Relaxed structures: Mo4STe7

In Mo4STe7, one Mo atom in 12 (site 2 of 4) was replaced by Sn or Sb. All runs used one cell of 36 atoms, in which the atoms and the lattice relaxed.

Sn substituting for Mo (site 2 of 4) in Mo4STe7 (P3m1), 1 in 12, spin-polarized, relaxed in rev-vdW-DF2 (VASP):
{"group": "P31m", "cell": {"a": 6.157, "c": 27.403}, "sites": [["Mo", "1a", 0, 0, 0.8779], ["Mo", "2b", "1/3", "2/3", 0.3617], ["Mo", "2b", "1/3", "2/3", 0.8779], ["Mo", "3c", 0, 0.6674, 0.6221], ["Mo", "3c", 0, 0.6676, 0.1332], ["S", "3c", 0, 0.6193, 0.3087], ["Sn", "1a", 0, 0, 0.3557], ["Te", "1a", 0, 0, 0.067], ["Te", "1a", 0, 0, 0.1994], ["Te", "1a", 0, 0, 0.5557], ["Te", "1a", 0, 0, 0.6882], ["Te", "2b", "1/3", "2/3", 0.0672], ["Te", "2b", "1/3", "2/3", 0.1987], ["Te", "2b", "1/3", "2/3", 0.5564], ["Te", "2b", "1/3", "2/3", 0.6881], ["Te", "3c", 0, 0.6374, 0.4322], ["Te", "3c", 0, 0.6666, 0.9439], ["Te", "3c", 0, 0.6666, 0.8119]]}

Sb substituting for Mo (site 2 of 4) in Mo4STe7 (P3m1), 1 in 12, relaxed in rev-vdW-DF2 (VASP):
{"group": "P31m", "cell": {"a": 6.164, "c": 27.365}, "sites": [["Mo", "1a", 0, 0, 0.1221], ["Mo", "2b", "1/3", "2/3", 0.1221], ["Mo", "2b", "1/3", "2/3", 0.64], ["Mo", "3c", 0, 0.332, 0.3781], ["Mo", "3c", 0, 0.3323, 0.8666], ["S", "3c", 0, 0.3796, 0.6915], ["Sb", "1a", 0, 0, 0.6385], ["Te", "1a", 0, 0, 0.3118], ["Te", "1a", 0, 0, 0.4447], ["Te", "1a", 0, 0, 0.8002], ["Te", "1a", 0, 0, 0.9328], ["Te", "2b", "1/3", "2/3", 0.3122], ["Te", "2b", "1/3", "2/3", 0.4438], ["Te", "2b", "1/3", "2/3", 0.8011], ["Te", "2b", "1/3", "2/3", 0.9326], ["Te", "3c", 0, 0.3334, 0.0561], ["Te", "3c", 0, 0.3334, 0.1881], ["Te", "3c", 0, 0.3679, 0.5684]]}
